Relaxed structures: AlB2N3

In AlB2N3, every N atom was replaced by P, As or Sb. Each began in the structure of AlB2N3, and the atoms and the lattice relaxed within its symmetry.

AlB2P3 (P3m1), unstable to distortion according to a learned potential, relaxed in PBE+D3(BJ) (VASP):
{"group": "P3m1", "cell": {"a": 3.2, "c": 20.592}, "sites": [["Al", "1a", 0, 0, 0.6804], ["Al", "1b", "1/3", "2/3", 0.7845], ["B", "1a", 0, 0, 0.012], ["B", "1a", 0, 0, 0.3448], ["B", "1b", "1/3", "2/3", 0.1798], ["B", "1b", "1/3", "2/3", 0.5123], ["P", "1b", "1/3", "2/3", 0.0122], ["P", "1b", "1/3", "2/3", 0.3429], ["P", "1b", "1/3", "2/3", 0.6059], ["P", "1c", "2/3", "1/3", 0.1793], ["P", "1c", "2/3", "1/3", 0.4839], ["P", "1c", "2/3", "1/3", 0.8621]]}

AlB2As3 (P3m1), unstable to distortion according to a learned potential, relaxed in PBE+D3(BJ) (VASP):
{"group": "P3m1", "cell": {"a": 3.351, "c": 19.881}, "sites": [["Al", "1a", 0, 0, 0.6826], ["Al", "1b", "1/3", "2/3", 0.7858], ["As", "1b", "1/3", "2/3", 0.0217], ["As", "1b", "1/3", "2/3", 0.3163], ["As", "1b", "1/3", "2/3", 0.5994], ["As", "1c", "2/3", "1/3", 0.1766], ["As", "1c", "2/3", "1/3", 0.4605], ["As", "1c", "2/3", "1/3", 0.8719], ["B", "1a", 0, 0, 0.0336], ["B", "1a", 0, 0, 0.3458], ["B", "1b", "1/3", "2/3", 0.2082], ["B", "1b", "1/3", "2/3", 0.4975]]}

AlB2Sb3 (P3m1), unstable to distortion according to a learned potential, relaxed in PBE+D3(BJ) (VASP):
{"group": "P3m1", "cell": {"a": 3.628, "c": 20.569}, "sites": [["Al", "1a", 0, 0, 0.6978], ["Al", "1b", "1/3", "2/3", 0.7858], ["B", "1a", 0, 0, 0.0477], ["B", "1a", 0, 0, 0.349], ["B", "1b", "1/3", "2/3", 0.2001], ["B", "1b", "1/3", "2/3", 0.4984], ["Sb", "1b", "1/3", "2/3", 0.0118], ["Sb", "1b", "1/3", "2/3", 0.3094], ["Sb", "1b", "1/3", "2/3", 0.606], ["Sb", "1c", "2/3", "1/3", 0.1594], ["Sb", "1c", "2/3", "1/3", 0.4558], ["Sb", "1c", "2/3", "1/3", 0.879]]}
